Trigonal MoReS3Se from first principles

The starting structure is that of MoS2 (P6_3/mmc), with 1/4 of the S replaced by Se and 1/2 of the Mo replaced by Re in one ordered arrangement.

Structure relaxed by PBE+D3(BJ) in the program GPAW.

Computing times, on virtual CPUs of a shared server
Method | k-points | One run
PBE+D3(BJ) (GPAW) | 13×13×3 | 1.9 min on 2 CPUs
r2SCAN (VASP) | 13×13×3 | not given
One run is the wall time to compute the 6-atom cell from scratch, at fixed geometry with those k-points, plus any analysis of its bands, orbitals and charges, which differs between methods.

The density of states is a broadened average over interpolated bands, and can be 20% or more from the value at the Fermi level itself. The formation energy's elemental references include the S8 molecule.

data_MoReS3Se
_symmetry_space_group_name_H-M 'P3m1'
_symmetry_Int_Tables_number 156
_cell_length_a 3.133
_cell_length_b 3.133
_cell_length_c 12.322
_cell_angle_alpha 90
_cell_angle_beta 90
_cell_angle_gamma 120
loop_
_atom_site_label
_atom_site_fract_x
_atom_site_fract_y
_atom_site_fract_z
S1 0 0 0.3753
S2 0.3333 0.6667 0.8847
S3 0 0 0.1197
Se1 0.3333 0.6667 0.6117
Mo1 0.3333 0.6667 0.2473
Re1 0 0 0.7613

Formation energy (eV/atom): PBE+D3(BJ) gives −0.643
Volume per atom (Å³): PBE+D3(BJ) gives 17.46
Density of states at E_F (states/eV per atom): PBE+D3(BJ) gives 0.41

It has no band gap in PBE+D3(BJ), and the states at the Fermi level are mainly Re d.